Relaxed structures: YbSi

In YbSi, every Yb atom was replaced by Ba, La or Lu. Each began in the structure of YbSi, and the atoms and the lattice relaxed within its symmetry.

BaSi (Cmcm), relaxed in r2SCAN:
{"group": "Cmcm", "cell": {"a": 5.069, "b": 12.023, "c": 4.15}, "sites": [["Ba", "4c", 0, 0.1391, 0.25], ["Si", "4c", 0, 0.4424, 0.25]]}

LaSi (Cmcm), relaxed in r2SCAN:
{"group": "Cmcm", "cell": {"a": 4.596, "b": 11.294, "c": 3.99}, "sites": [["La", "4c", 0, 0.1406, 0.25], ["Si", "4c", 0, 0.4324, 0.25]]}

LaSi (Cmcm), relaxed in PBEsol:
{"group": "Cmcm", "cell": {"a": 4.498, "b": 11.172, "c": 3.938}, "sites": [["La", "4c", 0, 0.1417, 0.25], ["Si", "4c", 0, 0.4326, 0.25]]}

LuSi (Cmcm), relaxed in PBEsol:
{"group": "Cmcm", "cell": {"a": 4.099, "b": 10.157, "c": 3.718}, "sites": [["Lu", "4c", 0, 0.1406, 0.25], ["Si", "4c", 0, 0.4208, 0.25]]}

LaSi (Cmcm), held on the lattice of YbSi, relaxed in r2SCAN:
{"group": "Cmcm", "cell": {"a": 4.341, "b": 10.487, "c": 3.828}, "sites": [["La", "4c", 0, 0.1452, 0.25], ["Si", "4c", 0, 0.4326, 0.25]]}

LaSi (Cmcm), held on the lattice of YbSi, relaxed in PBEsol:
{"group": "Cmcm", "cell": {"a": 4.267, "b": 10.405, "c": 3.787}, "sites": [["La", "4c", 0, 0.1461, 0.25], ["Si", "4c", 0, 0.4322, 0.25]]}
